Relaxed structures: Ge2Si3C3Sn2

One point defect at a time was put into Ge2Si3C3Sn2: Si-on-Ge antisite (3-fold site); Li interstitial. The perfect cell has 30 atoms. Its lattice was held, and the atoms relaxed.

Ge2Si3C3Sn2 (P3m1), relaxed in PBE (CP2K):
{"group": "P3m1", "cell": {"a": 3.647, "c": 15.064}, "sites": [["C", "1a", 0, 0, 0.4448], ["C", "1b", "1/3", "2/3", 0.2825], ["C", "1c", "2/3", "1/3", 0.6432], ["Ge", "1a", 0, 0, 0.0544], ["Ge", "1b", "1/3", "2/3", 0.8327], ["Si", "1b", "1/3", "2/3", 0.4076], ["Si", "1b", "1/3", "2/3", 0.9915], ["Si", "1c", "2/3", "1/3", 0.7685], ["Sn", "1a", 0, 0, 0.2321], ["Sn", "1a", 0, 0, 0.5929]]}

A neutral Si-on-Ge antisite (3-fold site) in Ge2Si3C3Sn2 (P3m1), 30-atom cell, relaxed in PBEsol (VASP):
{"group": "P31m", "cell": {"a": 6.212, "c": 14.906}, "sites": [["C", "1a", 0, 0, 0.4443], ["C", "2b", "1/3", "2/3", 0.444], ["C", "3c", 0, 0.3335, 0.6415], ["C", "3c", 0, 0.6676, 0.2818], ["Ge", "2b", "1/3", "2/3", 0.0568], ["Ge", "3c", 0, 0.6669, 0.8342], ["Si", "1a", 0, 0, 0.0555], ["Si", "3c", 0, 0.3334, 0.7673], ["Si", "3c", 0, 0.6675, 0.408], ["Si", "3c", 0, 0.6708, 0.9926], ["Sn", "1a", 0, 0, 0.2311], ["Sn", "1a", 0, 0, 0.5918], ["Sn", "2b", "1/3", "2/3", 0.2333], ["Sn", "2b", "1/3", "2/3", 0.5915]]}

A neutral Si-on-Ge antisite (3-fold site) in Ge2Si3C3Sn2 (P3m1), 30-atom cell, relaxed in PBE (CP2K):
{"group": "P31m", "cell": {"a": 6.317, "c": 15.064}, "sites": [["C", "1a", 0, 0, 0.4449], ["C", "2b", "1/3", "2/3", 0.4445], ["C", "3c", 0, 0.3336, 0.6434], ["C", "3c", 0, 0.6677, 0.282], ["Ge", "2b", "1/3", "2/3", 0.0543], ["Ge", "3c", 0, 0.667, 0.8333], ["Si", "1a", 0, 0, 0.0532], ["Si", "3c", 0, 0.3334, 0.7689], ["Si", "3c", 0, 0.6677, 0.4072], ["Si", "3c", 0, 0.6723, 0.9925], ["Sn", "1a", 0, 0, 0.2296], ["Sn", "1a", 0, 0, 0.5931], ["Sn", "2b", "1/3", "2/3", 0.232], ["Sn", "2b", "1/3", "2/3", 0.5928]]}

A neutral Li interstitial in Ge2Si3C3Sn2 (P3m1), 30-atom cell, relaxed in PBEsol (VASP):
{"group": "P31m", "cell": {"a": 6.212, "c": 14.906}, "sites": [["C", "1a", 0, 0, 0.6439], ["C", "2b", "1/3", "2/3", 0.6435], ["C", "3c", 0, 0.3336, 0.2874], ["C", "3c", 0, 0.6672, 0.4473], ["Ge", "3c", 0, 0.3386, 0.836], ["Ge", "3c", 0, 0.6817, 0.0634], ["Li", "1a", 0, 0, 0.9322], ["Si", "1a", 0, 0, 0.7685], ["Si", "2b", "1/3", "2/3", 0.7685], ["Si", "3c", 0, 0.3331, 0.4138], ["Si", "3c", 0, 0.3536, 0.9965], ["Sn", "3c", 0, 0.6662, 0.594], ["Sn", "3c", 0, 0.6672, 0.241]]}

A neutral Li interstitial in Ge2Si3C3Sn2 (P3m1), 30-atom cell, relaxed in PBE (CP2K):
{"group": "P31m", "cell": {"a": 6.317, "c": 15.064}, "sites": [["C", "1a", 0, 0, 0.6453], ["C", "2b", "1/3", "2/3", 0.6453], ["C", "3c", 0, 0.3333, 0.2881], ["C", "3c", 0, 0.6673, 0.448], ["Ge", "3c", 0, 0.3384, 0.8349], ["Ge", "3c", 0, 0.6787, 0.0614], ["Li", "1a", 0, 0, 0.9312], ["Si", "1a", 0, 0, 0.769], ["Si", "2b", "1/3", "2/3", 0.7697], ["Si", "3c", 0, 0.3327, 0.4134], ["Si", "3c", 0, 0.3506, 0.9962], ["Sn", "3c", 0, 0.6659, 0.5951], ["Sn", "3c", 0, 0.6671, 0.2403]]}
